Crystal record: Sb2SeTe2 (Pm)

The starting structure is that of Sb2Te3 (R-3m), with 1/3 of the Te replaced by Se in one ordered arrangement.

How was it computed?
Structure relaxed by PBE+D3(BJ) in the program VASP. Also run on that structure: the hybrid HSE06@PBE (GPAW). Relaxed separately: the machine-learned potential MACE-MPA-0+D3(BJ).

Computing times, on virtual CPUs of a shared server
Method | k-points | One run
PBE+D3(BJ) (VASP) | 4×6×3 | not given
HSE06@PBE (GPAW) | 2×3×2 | 94 s on 4 CPUs
MACE-MPA-0+D3(BJ) | n/a | under 1 s on 1 CPU
One run is the wall time to compute the 10-atom cell from scratch, at fixed geometry with those k-points, plus any analysis of its bands, orbitals and charges, which differs between methods.

The HSE06@PBE k-mesh misses a band edge, which was reached by a step of 0.08 eV along the PBE+D3(BJ) bands. Spin-orbit coupling is left out of the properties listed below, though the crystal holds Te.

Where are the atoms?
The crystal is monoclinic (Pm). Its primitive cell in extended XYZ format, in Å:
10
Lattice="7.259 0 0.0007 0 4.1893 0 -2.4188 0 9.7896" pbc="T T T"
Se 0.03 0 6.297
Se 1.196 2.095 9.781
Sb 2.306 0 7.93
Sb 2.468 0 1.84
Sb -1.111 2.095 7.829
Sb 6.003 2.095 1.885
Te 4.865 0 3.672
Te -2.401 0 9.72
Te 1.196 2.095 3.556
Te 3.6 2.095 6.23

What is known of its stability?
At 0 K, MACE-MPA-0+D3(BJ) finds no imaginary vibration in a supercell of 80 atoms.

What does the calculation predict?
Property | Method and value
Band gap (eV) | HSE06@PBE gives 0.09
Formation energy (eV/atom) | PBE+D3(BJ) gives −0.172, MACE-MPA-0+D3(BJ) gives −0.195
Volume per atom (Å³) | PBE+D3(BJ) gives 29.77, MACE-MPA-0+D3(BJ) gives 29.77
Bulk modulus (GPa) | MACE-MPA-0+D3(BJ) gives 33

What has been measured?
A sample of this composition has been made, with a cell that fits R-3m (Das et al., 2016).